Relaxed structures: HfZr3SSe7

In HfZr3SSe7, every Hf atom was replaced by Ti, Sn or Pt. Each began in the structure of HfZr3SSe7, and the atoms and the lattice relaxed within its symmetry.

HfZr3SSe7 (P3m1), relaxed in r2SCAN+D3(BJ) (our DFT code):
{"group": "P3m1", "cell": {"a": 3.762, "c": 24.563}, "sites": [["Hf", "1a", 0, 0, 0.7515], ["S", "1b", "1/3", "2/3", 0.0607], ["Se", "1b", "1/3", "2/3", 0.3116], ["Se", "1b", "1/3", "2/3", 0.5635], ["Se", "1b", "1/3", "2/3", 0.8147], ["Se", "1c", "2/3", "1/3", 0.1832], ["Se", "1c", "2/3", "1/3", 0.4351], ["Se", "1c", "2/3", "1/3", 0.6883], ["Se", "1c", "2/3", "1/3", 0.9397], ["Zr", "1a", 0, 0, 0.0049], ["Zr", "1a", 0, 0, 0.2474], ["Zr", "1a", 0, 0, 0.4993]]}

HfZr3SSe7 (P3m1), relaxed in rVV10 (our DFT code):
{"group": "P3m1", "cell": {"a": 3.8, "c": 24.563}, "sites": [["Hf", "1a", 0, 0, 0.7517], ["S", "1b", "1/3", "2/3", 0.0614], ["Se", "1b", "1/3", "2/3", 0.3126], ["Se", "1b", "1/3", "2/3", 0.5649], ["Se", "1b", "1/3", "2/3", 0.8162], ["Se", "1c", "2/3", "1/3", 0.1818], ["Se", "1c", "2/3", "1/3", 0.434], ["Se", "1c", "2/3", "1/3", 0.6871], ["Se", "1c", "2/3", "1/3", 0.9385], ["Zr", "1a", 0, 0, 0.0052], ["Zr", "1a", 0, 0, 0.2472], ["Zr", "1a", 0, 0, 0.4994]]}

HfZr3SSe7 (P3m1), relaxed in LDA (GPAW):
{"group": "P3m1", "cell": {"a": 3.666, "c": 23.623}, "sites": [["Hf", "1a", 0, 0, 0.7515], ["S", "1b", "1/3", "2/3", 0.0633], ["Se", "1b", "1/3", "2/3", 0.3152], ["Se", "1b", "1/3", "2/3", 0.5669], ["Se", "1b", "1/3", "2/3", 0.8179], ["Se", "1c", "2/3", "1/3", 0.1804], ["Se", "1c", "2/3", "1/3", 0.432], ["Se", "1c", "2/3", "1/3", 0.6849], ["Se", "1c", "2/3", "1/3", 0.9361], ["Zr", "1a", 0, 0, 0.0047], ["Zr", "1a", 0, 0, 0.2477], ["Zr", "1a", 0, 0, 0.4995]]}

HfZr3SSe7 (P3m1), relaxed in HSE06+D3(BJ) (VASP):
{"group": "P3m1", "cell": {"a": 3.7, "c": 23.631}, "sites": [["Hf", "1a", 0, 0, 0.7514], ["S", "1b", "1/3", "2/3", 0.0631], ["Se", "1b", "1/3", "2/3", 0.3147], ["Se", "1b", "1/3", "2/3", 0.5665], ["Se", "1b", "1/3", "2/3", 0.8174], ["Se", "1c", "2/3", "1/3", 0.1806], ["Se", "1c", "2/3", "1/3", 0.4324], ["Se", "1c", "2/3", "1/3", 0.6855], ["Se", "1c", "2/3", "1/3", 0.9366], ["Zr", "1a", 0, 0, 0.0046], ["Zr", "1a", 0, 0, 0.2476], ["Zr", "1a", 0, 0, 0.4995]]}

TiZr3SSe7 (P3m1), relaxed in LDA (GPAW):
{"group": "P3m1", "cell": {"a": 3.614, "c": 23.333}, "sites": [["S", "1b", "1/3", "2/3", 0.0612], ["Se", "1b", "1/3", "2/3", 0.3171], ["Se", "1b", "1/3", "2/3", 0.5729], ["Se", "1b", "1/3", "2/3", 0.8142], ["Se", "1c", "2/3", "1/3", 0.1784], ["Se", "1c", "2/3", "1/3", 0.4341], ["Se", "1c", "2/3", "1/3", 0.6888], ["Se", "1c", "2/3", "1/3", 0.9301], ["Ti", "1a", 0, 0, 0.7516], ["Zr", "1a", 0, 0, 0.0006], ["Zr", "1a", 0, 0, 0.2476], ["Zr", "1a", 0, 0, 0.5034]]}

TiZr3SSe7 (P3m1), relaxed in HSE06+D3(BJ) (VASP):
{"group": "P3m1", "cell": {"a": 3.657, "c": 23.508}, "sites": [["S", "1b", "1/3", "2/3", 0.0613], ["Se", "1b", "1/3", "2/3", 0.3158], ["Se", "1b", "1/3", "2/3", 0.5708], ["Se", "1b", "1/3", "2/3", 0.8129], ["Se", "1c", "2/3", "1/3", 0.1794], ["Se", "1c", "2/3", "1/3", 0.4344], ["Se", "1c", "2/3", "1/3", 0.6899], ["Se", "1c", "2/3", "1/3", 0.9324], ["Ti", "1a", 0, 0, 0.7514], ["Zr", "1a", 0, 0, 0.0015], ["Zr", "1a", 0, 0, 0.2476], ["Zr", "1a", 0, 0, 0.5026]]}

SnZr3SSe7 (P3m1), relaxed in r2SCAN+D3(BJ) (our DFT code):
{"group": "P3m1", "cell": {"a": 3.781, "c": 24.589}, "sites": [["S", "1b", "1/3", "2/3", 0.0611], ["Se", "1b", "1/3", "2/3", 0.3112], ["Se", "1b", "1/3", "2/3", 0.5623], ["Se", "1b", "1/3", "2/3", 0.816], ["Se", "1c", "2/3", "1/3", 0.1836], ["Se", "1c", "2/3", "1/3", 0.4347], ["Se", "1c", "2/3", "1/3", 0.6869], ["Se", "1c", "2/3", "1/3", 0.9409], ["Sn", "1a", 0, 0, 0.7515], ["Zr", "1a", 0, 0, 0.0058], ["Zr", "1a", 0, 0, 0.2474], ["Zr", "1a", 0, 0, 0.4985]]}

SnZr3SSe7 (P3m1), relaxed in rVV10 (our DFT code):
{"group": "P3m1", "cell": {"a": 3.83, "c": 24.528}, "sites": [["S", "1b", "1/3", "2/3", 0.0616], ["Se", "1b", "1/3", "2/3", 0.3122], ["Se", "1b", "1/3", "2/3", 0.5637], ["Se", "1b", "1/3", "2/3", 0.8186], ["Se", "1c", "2/3", "1/3", 0.1823], ["Se", "1c", "2/3", "1/3", 0.4337], ["Se", "1c", "2/3", "1/3", 0.6849], ["Se", "1c", "2/3", "1/3", 0.9396], ["Sn", "1a", 0, 0, 0.7518], ["Zr", "1a", 0, 0, 0.006], ["Zr", "1a", 0, 0, 0.2472], ["Zr", "1a", 0, 0, 0.4986]]}

SnZr3SSe7 (P3m1), relaxed in LDA (GPAW):
{"group": "P3m1", "cell": {"a": 3.699, "c": 23.589}, "sites": [["S", "1b", "1/3", "2/3", 0.0633], ["Se", "1b", "1/3", "2/3", 0.3146], ["Se", "1b", "1/3", "2/3", 0.5658], ["Se", "1b", "1/3", "2/3", 0.8195], ["Se", "1c", "2/3", "1/3", 0.181], ["Se", "1c", "2/3", "1/3", 0.4319], ["Se", "1c", "2/3", "1/3", 0.6834], ["Se", "1c", "2/3", "1/3", 0.9372], ["Sn", "1a", 0, 0, 0.7515], ["Zr", "1a", 0, 0, 0.0054], ["Zr", "1a", 0, 0, 0.2477], ["Zr", "1a", 0, 0, 0.4988]]}

SnZr3SSe7 (P3m1), relaxed in HSE06+D3(BJ) (VASP):
{"group": "P3m1", "cell": {"a": 3.723, "c": 23.645}, "sites": [["S", "1b", "1/3", "2/3", 0.0635], ["Se", "1b", "1/3", "2/3", 0.3142], ["Se", "1b", "1/3", "2/3", 0.5653], ["Se", "1b", "1/3", "2/3", 0.8183], ["Se", "1c", "2/3", "1/3", 0.181], ["Se", "1c", "2/3", "1/3", 0.4321], ["Se", "1c", "2/3", "1/3", 0.6846], ["Se", "1c", "2/3", "1/3", 0.9378], ["Sn", "1a", 0, 0, 0.7515], ["Zr", "1a", 0, 0, 0.0055], ["Zr", "1a", 0, 0, 0.2476], ["Zr", "1a", 0, 0, 0.4987]]}

PtZr3SSe7 (P3m1), relaxed in rVV10 (our DFT code):
{"group": "P3m1", "cell": {"a": 3.798, "c": 23.724}, "sites": [["Pt", "1a", 0, 0, 0.7517], ["S", "1b", "1/3", "2/3", 0.055], ["Se", "1b", "1/3", "2/3", 0.3149], ["Se", "1b", "1/3", "2/3", 0.5761], ["Se", "1b", "1/3", "2/3", 0.8076], ["Se", "1c", "2/3", "1/3", 0.1794], ["Se", "1c", "2/3", "1/3", 0.4403], ["Se", "1c", "2/3", "1/3", 0.6957], ["Se", "1c", "2/3", "1/3", 0.9275], ["Zr", "1a", 0, 0, 0.2471], ["Zr", "1a", 0, 0, 0.508], ["Zr", "1a", 0, 0, 0.9968]]}

PtZr3SSe7 (P3m1), relaxed in LDA (GPAW):
{"group": "P3m1", "cell": {"a": 3.677, "c": 22.587}, "sites": [["Pt", "1a", 0, 0, 0.7514], ["S", "1b", "1/3", "2/3", 0.0551], ["Se", "1b", "1/3", "2/3", 0.3181], ["Se", "1b", "1/3", "2/3", 0.5811], ["Se", "1b", "1/3", "2/3", 0.8083], ["Se", "1c", "2/3", "1/3", 0.1774], ["Se", "1c", "2/3", "1/3", 0.44], ["Se", "1c", "2/3", "1/3", 0.6945], ["Se", "1c", "2/3", "1/3", 0.9221], ["Zr", "1a", 0, 0, 0.2476], ["Zr", "1a", 0, 0, 0.51], ["Zr", "1a", 0, 0, 0.9942]]}

PtZr3SSe7 (P3m1), relaxed in HSE06+D3(BJ) (VASP):
{"group": "P3m1", "cell": {"a": 3.694, "c": 22.865}, "sites": [["Pt", "1a", 0, 0, 0.7515], ["S", "1b", "1/3", "2/3", 0.0563], ["Se", "1b", "1/3", "2/3", 0.3168], ["Se", "1b", "1/3", "2/3", 0.578], ["Se", "1b", "1/3", "2/3", 0.8074], ["Se", "1c", "2/3", "1/3", 0.1781], ["Se", "1c", "2/3", "1/3", 0.4391], ["Se", "1c", "2/3", "1/3", 0.6955], ["Se", "1c", "2/3", "1/3", 0.9253], ["Zr", "1a", 0, 0, 0.2475], ["Zr", "1a", 0, 0, 0.5086], ["Zr", "1a", 0, 0, 0.9957]]}
